Relaxed structures: IrPt2S6

Sheets with different numbers of layers were taken from layered IrPt2S6, stacked as in the bulk. Each sheet stands free in vacuum, and its atoms and in-plane lattice relaxed.

IrPt2S6 (C2/m), relaxed in rVV10 (our DFT code):
{"group": "C2/m", "cell": {"a": 10.853, "b": 3.589, "c": 9.994, "beta": 112.87}, "sites": [["Ir", "2a", 0, 0, 0], ["Pt", "4i", 0.167, 0.5, 0.3334], ["S", "4i", 0.0049, 0, 0.2422], ["S", "4i", 0.1593, 0.5, 0.088], ["S", "4i", 0.1709, 0.5, 0.5791]]}

IrPt2S6 (C2/m), relaxed in rev-vdW-DF2 (CP2K):
{"group": "C2/m", "cell": {"a": 10.79, "b": 3.542, "c": 9.835, "beta": 112.62}, "sites": [["Ir", "2a", 0, 0, 0], ["Pt", "4i", 0.1669, 0.5, 0.3334], ["S", "4i", 0.0052, 0, 0.2438], ["S", "4i", 0.1591, 0.5, 0.0863], ["S", "4i", 0.1712, 0.5, 0.5807]]}

A sheet of IrPt2S6 (C2/m), 1 layer, relaxed in r2SCAN+D3(BJ) (our DFT code):
9
Lattice="9.3383 0.0052 0 -0.6635 3.4518 0 0 0 15.5394" pbc="T T F"
S 4.012 0.771 6.505
S 0.664 1.917 6.546
S 6.674 3.073 6.55
Ir 0 0 7.77
Pt 5.996 1.152 7.789
Pt 2.679 2.305 7.75
S 2.001 0.385 8.989
S 8.011 1.54 8.993
S 4.663 2.686 9.034

A sheet of IrPt2S6 (C2/m), 1 layer, relaxed in rVV10 (our DFT code):
9
Lattice="9.5008 0.0045 0 -0.6753 3.5134 0 0 0 15.5394" pbc="T T F"
S 4.081 0.784 6.486
S 0.672 1.951 6.527
S 6.792 3.127 6.532
Ir 0 0 7.77
Pt 6.1 1.172 7.789
Pt 2.725 2.345 7.75
S 2.033 0.391 9.007
S 8.154 1.567 9.013
S 4.745 2.734 9.054

A sheet of IrPt2S6 (C2/m), 1 layer, relaxed in rev-vdW-DF2 (CP2K):
9
Lattice="9.3797 0.0033 0 -0.6671 3.4709 0 0 0 15.5394" pbc="T T F"
S 4.026 0.774 6.492
S 0.662 1.927 6.532
S 6.708 3.089 6.533
Ir 0 0 7.77
Pt 6.023 1.158 7.785
Pt 2.69 2.317 7.755
S 2.005 0.385 9.007
S 8.051 1.547 9.008
S 4.687 2.7 9.047

A sheet of IrPt2S6 (C2/m), 2 layers, relaxed in r2SCAN+D3(BJ) (our DFT code):
18
Lattice="9.3331 0.0033 0 -0.6638 3.4536 0 0 0 20.8901" pbc="T T F"
S 3.942 0.758 6.544
S 0.614 1.909 6.56
S 6.625 3.064 6.555
Pt 5.943 1.142 7.803
Pt 2.614 2.293 7.8
Ir 8.614 3.446 7.826
S 1.923 0.37 9.015
S 7.949 1.528 9.001
S 4.622 2.679 9.043
S 2.85 2.338 11.847
S 0.187 0.036 11.889
S 6.212 1.194 11.875
Pt 2.192 0.421 13.087
Ir 8.191 1.574 13.064
Pt 4.858 2.724 13.09
S 4.193 0.806 14.346
S 0.847 1.953 14.335
S 6.858 3.109 14.33

A sheet of IrPt2S6 (C2/m), 2 layers, relaxed in rVV10 (our DFT code):
18
Lattice="9.4974 0.0036 0 -0.6754 3.5139 0 0 0 20.8901" pbc="T T F"
S 4.085 0.785 6.495
S 0.688 1.954 6.512
S 6.81 3.131 6.512
Ir 0.012 0.002 7.79
Pt 6.116 1.176 7.781
Pt 2.729 2.346 7.768
S 2.025 0.389 9.004
S 8.164 1.569 9.001
S 4.768 2.738 9.044
S 2.835 2.367 11.846
S 0.115 0.022 11.889
S 6.254 1.202 11.887
Pt 2.163 0.416 13.109
Ir 8.267 1.589 13.1
Pt 4.874 2.759 13.122
S 4.193 0.806 14.395
S 0.794 1.974 14.378
S 6.915 3.151 14.378

A sheet of IrPt2S6 (C2/m), 2 layers, relaxed in rev-vdW-DF2 (CP2K):
18
Lattice="9.3823 0.0031 0 -0.6674 3.4721 0 0 0 20.8901" pbc="T T F"
S 3.989 0.767 6.522
S 0.635 1.922 6.544
S 6.684 3.085 6.538
Pt 5.998 1.153 7.799
Pt 2.653 2.31 7.793
Ir 8.682 3.469 7.808
S 1.957 0.376 9.025
S 8.02 1.542 9.015
S 4.669 2.698 9.058
S 2.842 2.347 11.832
S 0.158 0.03 11.875
S 6.222 1.196 11.865
Pt 2.181 0.419 13.091
Ir 8.211 1.578 13.082
Pt 4.858 2.734 13.097
S 6.876 3.122 14.346
S 4.19 0.805 14.368
S 0.827 1.959 14.352
